Relaxed structures: LuNi2B2C

In LuNi2B2C, every B atom was replaced by P or Ga. Each began in the structure of LuNi2B2C, and the atoms and the lattice relaxed within its symmetry.

LuNi2B2C (I4/mmm), relaxed in PBE (VASP):
{"group": "I4/mmm", "cell": {"a": 3.474, "c": 10.557}, "sites": [["B", "4e", 0, 0, 0.3587], ["C", "2b", 0, 0, 0.5], ["Lu", "2a", 0, 0, 0], ["Ni", "4d", 0, 0.5, 0.25]]}

LuNi2B2C (I4/mmm), relaxed in optB88-vdW (SIESTA):
{"group": "I4/mmm", "cell": {"a": 3.468, "c": 10.65}, "sites": [["B", "4e", 0, 0, 0.3583], ["C", "2b", 0, 0, 0.5], ["Lu", "2a", 0, 0, 0], ["Ni", "4d", 0, 0.5, 0.25]]}

LuNi2P2C (I4/mmm), unstable to distortion according to a learned potential, relaxed in optB88-vdW (SIESTA):
{"group": "I4/mmm", "cell": {"a": 3.664, "c": 12.028}, "sites": [["C", "2b", 0, 0, 0.5], ["Lu", "2a", 0, 0, 0], ["Ni", "4d", 0, 0.5, 0.25], ["P", "4e", 0, 0, 0.3545]]}

LuNi2Ga2C (I4/mmm), relaxed in optB88-vdW (SIESTA):
{"group": "I4/mmm", "cell": {"a": 3.534, "c": 14.413}, "sites": [["C", "2b", 0, 0, 0.5], ["Ga", "4e", 0, 0, 0.3624], ["Lu", "2a", 0, 0, 0], ["Ni", "4d", 0, 0.5, 0.25]]}
